Cd3SnPbSe5 (R3m)

Cd3SnPbSe5 was modelled from Cd3SnZnSe5 (R3m; itself made from CdSe by substitution) by replacing Zn by Pb.

Method
The geometry is from r2SCAN (VASP, 450 eV cutoff) under symmetry constraints. Single-point runs followed with the hybrid HSE06 (VASP). Values from PBEsol (VASP) and the machine-learned potential PET-OMat-S follow a separate relaxation.

Computing times, on virtual CPUs of a shared Intel Xeon server
Method | k-points | One run
r2SCAN (VASP) | 9×9×9 | 5.3 min on 16 CPUs
PBEsol (VASP) | 9×9×9 | 3.4 min on 4 CPUs
mTASK (VASP) | 9×9×9 | 5 min on 12 CPUs
HSE06 (VASP) | 8×8×8 | 2.2 h on 16 CPUs
PET-OMat-S | n/a | under 1 s on 1 CPU
One run is the wall time to compute the 10-atom cell from scratch, at fixed geometry with those k-points, plus any analysis of its bands, orbitals and charges, which differs between methods. HSE06 (VASP) takes its exact exchange from every second k-point along each axis.

Spin-orbit coupling is left out of the properties listed below, though the crystal holds Pb.

Structure
data_Cd3SnPbSe5
_symmetry_space_group_name_H-M 'R3m'
_symmetry_Int_Tables_number 160
_cell_length_a 4.144
_cell_length_b 4.144
_cell_length_c 50.601
_cell_angle_alpha 90
_cell_angle_beta 90
_cell_angle_gamma 120
loop_
_atom_site_label
_atom_site_fract_x
_atom_site_fract_y
_atom_site_fract_z
Pb1 0 0 0.5991
Se1 0 0 0.3037
Se2 0 0 0.8951
Se3 0 0 0.4992
Se4 0 0 0.1031
Se5 0 0 0.6991
Cd1 0 0 0.001
Cd2 0 0 0.1975
Cd3 0 0 0.801
Sn1 0 0 0.4012

Cd has 6 Se at 2.85 to 2.88 Å; Sn has 6 Se at 2.98 to 2.99 Å; Pb has 6 Se at 3.05 to 3.07 Å.

Stability
At 0 K, PET-OMat-S finds a vibration that is very soft or unstable.

Properties
Property | Method and value
Band gap (eV) | r2SCAN gives 0.17, HSE06 gives 0.45, PBEsol gives 0.00
Formation energy (eV/atom) | r2SCAN gives −0.603, PBEsol gives −0.481, PET-OMat-S gives −0.485
Volume per atom (Å³) | r2SCAN gives 25.08, PBEsol gives 24.27, PET-OMat-S gives 25.77